Relaxed structures: WMoGe2Si2

In WMoGe2Si2, every Mo atom was replaced by Ti or Ta. Each began in the structure of WMoGe2Si2, and the atoms and the lattice relaxed within its symmetry.

WMoGe2Si2 (P4mm), relaxed in LDA (GPAW):
{"group": "P4mm", "cell": {"a": 3.23, "c": 7.959}, "sites": [["Ge", "1a", 0, 0, 0.3359], ["Ge", "1b", 0.5, 0.5, 0.834], ["Mo", "1b", 0.5, 0.5, 0.5031], ["Si", "1a", 0, 0, 0.6615], ["Si", "1b", 0.5, 0.5, 0.1624], ["W", "1a", 0, 0, 0.0032]]}

WTiGe2Si2 (P4mm), relaxed in PBEsol (our DFT code):
{"group": "P4mm", "cell": {"a": 3.243, "c": 8.202}, "sites": [["Ge", "1a", 0, 0, 0.3318], ["Ge", "1b", 0.5, 0.5, 0.8334], ["Si", "1a", 0, 0, 0.6678], ["Si", "1b", 0.5, 0.5, 0.1611], ["Ti", "1b", 0.5, 0.5, 0.503], ["W", "1a", 0, 0, 0.0029]]}

WTiGe2Si2 (P4mm), relaxed in LDA (SIESTA):
{"group": "P4mm", "cell": {"a": 3.229, "c": 8.167}, "sites": [["Ge", "1a", 0, 0, 0.3326], ["Ge", "1b", 0.5, 0.5, 0.8328], ["Si", "1a", 0, 0, 0.667], ["Si", "1b", 0.5, 0.5, 0.1616], ["Ti", "1b", 0.5, 0.5, 0.5029], ["W", "1a", 0, 0, 0.003]]}

WTaGe2Si2 (P4mm), relaxed in PBEsol (our DFT code):
{"group": "P4mm", "cell": {"a": 3.278, "c": 8.153}, "sites": [["Ge", "1a", 0, 0, 0.3307], ["Ge", "1b", 0.5, 0.5, 0.8363], ["Si", "1a", 0, 0, 0.6669], ["Si", "1b", 0.5, 0.5, 0.1603], ["Ta", "1b", 0.5, 0.5, 0.5028], ["W", "1a", 0, 0, 0.0029]]}

WTaGe2Si2 (P4mm), relaxed in LDA (GPAW):
{"group": "P4mm", "cell": {"a": 3.259, "c": 8.106}, "sites": [["Ge", "1a", 0, 0, 0.3312], ["Ge", "1b", 0.5, 0.5, 0.8364], ["Si", "1a", 0, 0, 0.6666], ["Si", "1b", 0.5, 0.5, 0.1604], ["Ta", "1b", 0.5, 0.5, 0.5027], ["W", "1a", 0, 0, 0.0028]]}
